RuAg2Co3 (P3m1)

This crystal was built from RuRh2Co3 (P3m1; itself made from Co by substitution) by replacing Rh by Ag.

How was it computed?
PBE: plane-wave DFT (VASP), gave the structure
MACE-MPA-0: machine-learned potential, relaxed for itself

Computing times, on virtual CPUs of a shared server
Method | k-points | One run
PBE (VASP) | 18×18×3 | 2.3 min on 8 CPUs
MACE-MPA-0 | n/a | under 1 s on 1 CPU
One run is the wall time to compute the 6-atom cell from scratch, at fixed geometry with those k-points, plus any analysis of its bands, orbitals and charges, which differs between methods.

The density of states is a broadened average over interpolated bands, and can be 20% or more from the value at the Fermi level itself. The spins were started parallel, and another order may lie lower.

What does the calculation predict?
Formation energy (eV/atom): PBE gives 0.258, MACE-MPA-0 gives 0.269
Spin moment per atom (μB): PBE gives 0.78
Volume per atom (Å³): PBE gives 13.73, MACE-MPA-0 gives 13.81
Bulk modulus (GPa): MACE-MPA-0 gives 155
Density of states at E_F (states/eV per atom): PBE gives 0.97

It has no band gap in PBE, and the states at the Fermi level are mainly Co d and Ru d.

What is known of its stability?
At 0 K, MACE-MPA-0 finds no imaginary vibration at the zone centre. In PBE it is unstable against its elements.

Where are the atoms?
The crystal is trigonal (P3m1). Its primitive cell in extended XYZ format, in Å:
6
Lattice="2.6914 0 0 -1.3457 2.3308 0 0 0 13.1345" pbc="T T T"
Co 1.346 0.777 0.703
Co 1.346 0.777 10.039
Co 0 0 11.981
Ru 0 0 8.074
Ag 0 0 3.018
Ag 1.346 0.777 5.589